Relaxed structures: MgAg2In

A uniaxial stress strained MgAg2In along [111]. Positive strain is tensile. The atoms and the rest of the lattice relaxed, so that the only stress is the imposed one.

MgAg2In (Fm-3m), relaxed in PBE+D3 (CP2K):
{"group": "Fm-3m", "cell": {"a": 6.769}, "sites": [["Ag", "8c", 0.25, 0.25, 0.25], ["In", "4a", 0, 0, 0], ["Mg", "4b", 0, 0, 0.5]]}

MgAg2In (Fm-3m), -1.5% uniaxial strain along [111], relaxed in PBE (VASP):
{"group": "R-3m", "cell": {"a": 4.802, "c": 11.549}, "sites": [["Ag", "6c", 0, 0, 0.2505], ["In", "3a", 0, 0, 0], ["Mg", "3b", 0, 0, 0.5]]}

MgAg2In (Fm-3m), -3% uniaxial strain along [111], relaxed in PBE (VASP):
{"group": "R-3m", "cell": {"a": 4.815, "c": 11.373}, "sites": [["Ag", "6c", 0, 0, 0.251], ["In", "3a", 0, 0, 0], ["Mg", "3b", 0, 0, 0.5]]}

MgAg2In (Fm-3m), -3% uniaxial strain along [111], relaxed in PBEsol (Quantum ESPRESSO):
{"group": "R-3m", "cell": {"a": 4.725, "c": 11.155}, "sites": [["Ag", "6c", 0, 0, 0.2509], ["In", "3a", 0, 0, 0], ["Mg", "3b", 0, 0, 0.5]]}

MgAg2In (Fm-3m), -3% uniaxial strain along [111], relaxed in PBE+D3 (CP2K):
{"group": "R-3m", "cell": {"a": 4.815, "c": 11.373}, "sites": [["Ag", "6c", 0, 0, 0.251], ["In", "3a", 0, 0, 0], ["Mg", "3b", 0, 0, 0.5]]}

MgAg2In (Fm-3m), -4.5% uniaxial strain along [111], relaxed in PBE (VASP):
{"group": "R-3m", "cell": {"a": 4.83, "c": 11.198}, "sites": [["Ag", "6c", 0, 0, 0.2515], ["In", "3a", 0, 0, 0], ["Mg", "3b", 0, 0, 0.5]]}

MgAg2In (Fm-3m), -4.5% uniaxial strain along [111], relaxed in PBEsol (Quantum ESPRESSO):
{"group": "R-3m", "cell": {"a": 4.74, "c": 10.982}, "sites": [["Ag", "6c", 0, 0, 0.2514], ["In", "3a", 0, 0, 0], ["Mg", "3b", 0, 0, 0.5]]}

MgAg2In (Fm-3m), -4.5% uniaxial strain along [111], relaxed in PBE+D3 (CP2K):
{"group": "R-3m", "cell": {"a": 4.83, "c": 11.197}, "sites": [["Ag", "6c", 0, 0, 0.2516], ["In", "3a", 0, 0, 0], ["Mg", "3b", 0, 0, 0.5]]}

MgAg2In (Fm-3m), -4.5% uniaxial strain along [111], other dimensions held, relaxed in PBE (VASP):
{"group": "R-3m", "cell": {"a": 4.787, "c": 11.198}, "sites": [["Ag", "6c", 0, 0, 0.2513], ["In", "3a", 0, 0, 0], ["Mg", "3b", 0, 0, 0.5]]}

MgAg2In (Fm-3m), -4.5% uniaxial strain along [111], other dimensions held, relaxed in PBEsol (Quantum ESPRESSO):
{"group": "R-3m", "cell": {"a": 4.695, "c": 10.982}, "sites": [["Ag", "6c", 0, 0, 0.2512], ["In", "3a", 0, 0, 0], ["Mg", "3b", 0, 0, 0.5]]}

MgAg2In (Fm-3m), -4.5% uniaxial strain along [111], other dimensions held, relaxed in PBE+D3 (CP2K):
{"group": "R-3m", "cell": {"a": 4.786, "c": 11.197}, "sites": [["Ag", "6c", 0, 0, 0.2515], ["In", "3a", 0, 0, 0], ["Mg", "3b", 0, 0, 0.5]]}
